Computed properties of GaAl2NSb2 (Cm)

This crystal was derived from GaAl2AsSb2 (Cm; itself made from AlSb by substitution) by replacing As by N.

How was it computed?
The geometry is from PBEsol (VASP, 520 eV cutoff) under symmetry constraints. Values from the machine-learned potential PET-MAD-S 1.6 follow a separate relaxation.

Computing times, on virtual CPUs of a shared Intel Xeon server
Method | k-points | One run
PBEsol (VASP) | 9×9×6 | 3.8 min on 1 CPU
PET-MAD-S 1.6 | n/a | under 1 s on 1 CPU
One run is the wall time to compute the 6-atom cell from scratch, at fixed geometry with those k-points, plus any analysis of its bands, orbitals and charges, which differs between methods.

The density of states is a broadened average over interpolated bands, and can be 20% or more from the value at the Fermi level itself.

What does the calculation predict?
Property | PBEsol | PET-MAD-S 1.6
Formation energy (eV/atom) | −0.219 | −0.275
Volume per atom (Å³) | 20.97 | 21.10
Bulk modulus (GPa) | 74 | 70
Density of states at E_F (states/eV per atom) | 0.13 | n/a
Shear modulus (GPa) | 36 | 37
Debye temperature from elasticity (K) | 322 | 326
Highest phonon at Γ (cm⁻¹) | 634 | 639

It has no band gap in PBEsol.

What is known of its stability?
At 0 K, PBEsol finds no imaginary vibration at the zone centre.

Where are the atoms?
The crystal is monoclinic (Cm). Its primitive cell in fractional coordinates:
a, b, c = 6.843, 6.843, 5.477 Å; α, β, γ = 113.51°, 113.51°, 32.64°
Al 0.9643 0.9643 0.0254
Al 0.3341 0.3341 0.2338
Ga 0.6993 0.6993 0.7518
N 0.8346 0.8346 0.0926
Sb 0.4952 0.4952 0.7355
Sb 0.1725 0.1725 0.4108